Relaxed structures: TiV4W

In TiV4W, every Ti atom was replaced by Mn, Zr, Nb or Hf. Each began in the structure of TiV4W, and the atoms and the lattice relaxed within its symmetry.

MnV4W (F-43m), spin-polarized, relaxed in PBEsol:
{"group": "F-43m", "cell": {"a": 6.844}, "sites": [["Mn", "4a", 0, 0, 0], ["V", "16e", 0.1246, 0.1246, 0.6246], ["W", "4c", 0.25, 0.25, 0.25]]}

MnV4W (F-43m), spin-polarized, relaxed in HSE06:
{"group": "F-43m", "cell": {"a": 6.948}, "sites": [["Mn", "4a", 0, 0, 0], ["V", "16e", 0.1242, 0.1242, 0.3758], ["W", "4d", 0.25, 0.25, 0.75]]}

NbV4W (F-43m), relaxed in PBEsol:
{"group": "F-43m", "cell": {"a": 6.996}, "sites": [["Nb", "4a", 0, 0, 0], ["V", "16e", 0.1249, 0.1249, 0.3751], ["W", "4d", 0.25, 0.25, 0.75]]}

NbV4W (F-43m), relaxed in HSE06:
{"group": "F-43m", "cell": {"a": 7.01}, "sites": [["Nb", "4a", 0, 0, 0], ["V", "16e", 0.1251, 0.1251, 0.3749], ["W", "4d", 0.25, 0.25, 0.75]]}

HfV4W (F-43m), held on the lattice of TiV4W, relaxed in r2SCAN:
{"group": "F-43m", "cell": {"a": 6.999}, "sites": [["Hf", "4a", 0, 0, 0], ["V", "16e", 0.1253, 0.1253, 0.3747], ["W", "4d", 0.25, 0.25, 0.75]]}

HfV4W (F-43m), held on the lattice of TiV4W, relaxed in PBEsol:
{"group": "F-43m", "cell": {"a": 6.951}, "sites": [["Hf", "4a", 0, 0, 0], ["V", "16e", 0.1251, 0.1251, 0.6251], ["W", "4c", 0.25, 0.25, 0.25]]}

HfV4W (F-43m), held on the lattice of TiV4W, relaxed in HSE06:
{"group": "F-43m", "cell": {"a": 6.964}, "sites": [["Hf", "4a", 0, 0, 0], ["V", "16e", 0.1259, 0.1259, 0.3741], ["W", "4d", 0.25, 0.25, 0.75]]}
